Crystal record: MgCdHg4S2Se4 (P1)

This crystal was modelled from MgZn2SSe2 (Cm; itself made from ZnSe by substitution) by replacing 50% of the Mg by Cd in an ordered pattern, then replacing Zn by Hg.

Method
We optimised the atoms and lattice with plane-wave PBEsol in our DFT code. We then ran the hybrid HSE06 (our DFT code) on the result. For comparison we relaxed it with the machine-learned potential MACE-MPA-0.

Computing times, on virtual CPUs of a shared Intel Xeon server
Method | k-points | One run
PBEsol (our DFT code) | 6×5×6 | 4.6 min on 2 CPUs
r2SCAN (our DFT code) | 6×5×6 | 4.3 min on 2 CPUs
r2SCANh (VASP) | 3×3×3 | not given
HSE06 (our DFT code) | 3×3×3 | 3.2 min on 2 CPUs
MACE-MPA-0 | n/a | under 1 s on 1 CPU
One run is the wall time to compute the 12-atom cell from scratch, at fixed geometry with those k-points, plus any analysis of its bands, orbitals and charges, which differs between methods.

Spin-orbit coupling is left out of the properties listed below, though the crystal holds Hg. The formation energy's elemental references include the S8 molecule.

Structure
data_MgCdHg4S2Se4
_symmetry_space_group_name_H-M 'P1'
_symmetry_Int_Tables_number 1
_cell_length_a 7.346
_cell_length_b 7.349
_cell_length_c 7.349
_cell_angle_alpha 70.7
_cell_angle_beta 60.06
_cell_angle_gamma 80.55
loop_
_atom_site_label
_atom_site_fract_x
_atom_site_fract_y
_atom_site_fract_z
Cd1 0.9888 0.9984 0.0035
Mg1 0.9859 0.4955 0.5033
S1 0.668 0.8748 0.0406
S2 0.6735 0.3763 0.5396
Hg1 0.6709 0.0077 0.6708
Hg2 0.6678 0.5056 0.1728
Hg3 0.3426 0.9969 0.3243
Hg4 0.3447 0.4965 0.8254
Se1 0.9983 0.8663 0.3765
Se2 0.9987 0.3765 0.8682
Se3 0.3268 0.3779 0.2155
Se4 0.334 0.8776 0.7096

Properties
Property | Method and value
Band gap (eV) | PBEsol gives 0.00, HSE06 gives 0.84
Formation energy (eV/atom) | PBEsol gives −0.436, MACE-MPA-0 gives −0.438
Volume per atom (Å³) | PBEsol gives 27.04, MACE-MPA-0 gives 28.89
Bulk modulus (GPa) | MACE-MPA-0 gives 42

It has no band gap in PBEsol.

Stability
At 0 K, MACE-MPA-0 finds no imaginary vibration at the zone centre.